Relaxed structures: Mn2Fe3Pt2Ni3

The amount of Au in Mn2Fe3Pt2Ni3 was varied, by putting it in place of one Ni atom (site 2 of 3) in cells of 40 and 20 atoms. In each cell the atoms and the lattice relaxed.

Au substituting for Ni (site 2 of 3) in Mn2Fe3Pt2Ni3 (P4mm), 8.33% Au, spin-polarized, not the ground state, relaxed in r2SCAN:
{"group": "I4mm", "cell": {"a": 5.463, "c": 34.882}, "sites": [["Au", "2a", 0, 0, 0.3997], ["Fe", "8c", 0.2393, 0.2393, 0.8506], ["Fe", "8c", 0.2398, 0.2398, 0.9488], ["Fe", "8c", 0.2471, 0.2471, 0.2583], ["Mn", "8c", 0.2484, 0.2484, 0.5414], ["Mn", "8c", 0.2498, 0.2498, 0.1507], ["Ni", "2a", 0, 0, 0.3059], ["Ni", "2a", 0, 0, 0.4928], ["Ni", "2a", 0, 0, 0.8021], ["Ni", "2a", 0, 0, 0.8997], ["Ni", "2a", 0, 0, 0.9959], ["Ni", "4b", 0, 0.5, 0.3044], ["Ni", "4b", 0, 0.5, 0.4001], ["Ni", "4b", 0, 0.5, 0.494], ["Pt", "2a", 0, 0, 0.0954], ["Pt", "2a", 0, 0, 0.2058], ["Pt", "2a", 0, 0, 0.5961], ["Pt", "2a", 0, 0, 0.7064], ["Pt", "4b", 0, 0.5, 0.0958], ["Pt", "4b", 0, 0.5, 0.206]]}

Au substituting for Ni (site 2 of 3) in Mn2Fe3Pt2Ni3 (P4mm), 8.33% Au, spin-polarized, not the ground state, relaxed in PBEsol:
{"group": "I4mm", "cell": {"a": 5.24, "c": 35.568}, "sites": [["Au", "2a", 0, 0, 0.3999], ["Fe", "8c", 0.2412, 0.2412, 0.9493], ["Fe", "8c", 0.2416, 0.2416, 0.8504], ["Fe", "8c", 0.2486, 0.2486, 0.2573], ["Mn", "8c", 0.249, 0.249, 0.5427], ["Mn", "8c", 0.2497, 0.2497, 0.6503], ["Ni", "2a", 0, 0, 0.3048], ["Ni", "2a", 0, 0, 0.4946], ["Ni", "2a", 0, 0, 0.803], ["Ni", "2a", 0, 0, 0.8998], ["Ni", "2a", 0, 0, 0.9965], ["Ni", "4b", 0, 0.5, 0.304], ["Ni", "4b", 0, 0.5, 0.4], ["Ni", "4b", 0, 0.5, 0.4955], ["Pt", "2a", 0, 0, 0.0973], ["Pt", "2a", 0, 0, 0.2031], ["Pt", "2a", 0, 0, 0.5974], ["Pt", "2a", 0, 0, 0.7035], ["Pt", "4b", 0, 0.5, 0.0973], ["Pt", "4b", 0, 0.5, 0.2033]]}

Au substituting for Ni (site 2 of 3) in Mn2Fe3Pt2Ni3 (P4mm), 16.7% Au, spin-polarized, not the ground state, relaxed in r2SCAN:
20
Lattice="-2.7268 2.7268 0 -2.7268 -2.7268 0 2.7268 0 17.7433" pbc="T T T"
Fe -2.727 0 0.237
Fe 0 0 0.237
Ni -1.363 -1.363 1.841
Ni -1.363 1.363 1.837
Fe -2.727 0 3.47
Fe 0 0 3.47
Au -1.363 -1.363 5.312
Ni -1.363 1.363 5.334
Fe -2.727 0 7.156
Fe 0 0 7.156
Ni -1.363 -1.363 8.755
Ni -1.363 1.363 8.751
Mn -2.727 0 10.398
Mn 0 0 10.398
Pt -1.363 -1.363 12.299
Pt -1.363 1.363 12.3
Mn -2.727 0 14.218
Mn 0 0 14.218
Pt -1.363 -1.363 16.152
Pt -1.363 1.363 16.151

Au substituting for Ni (site 2 of 3) in Mn2Fe3Pt2Ni3 (P4mm), 16.7% Au, spin-polarized, not the ground state, relaxed in PBEsol:
20
Lattice="-2.6133 2.6133 0 -2.6133 -2.6133 0 2.6133 0 18.0114" pbc="T T T"
Fe -2.613 0 0.2
Fe 0 0 0.2
Ni -1.307 -1.307 1.868
Ni -1.307 1.307 1.866
Fe -2.613 0 3.521
Fe 0 0 3.521
Au -1.307 -1.307 5.399
Ni -1.307 1.307 5.403
Fe -2.613 0 7.277
Fe 0 0 7.277
Ni -1.307 -1.307 8.921
Ni -1.307 1.307 8.922
Mn -2.613 0 10.61
Mn 0 0 10.61
Pt -1.307 -1.307 12.563
Pt -1.307 1.307 12.561
Mn -2.613 0 14.414
Mn 0 0 14.414
Pt -1.307 -1.307 16.277
Pt -1.307 1.307 16.278
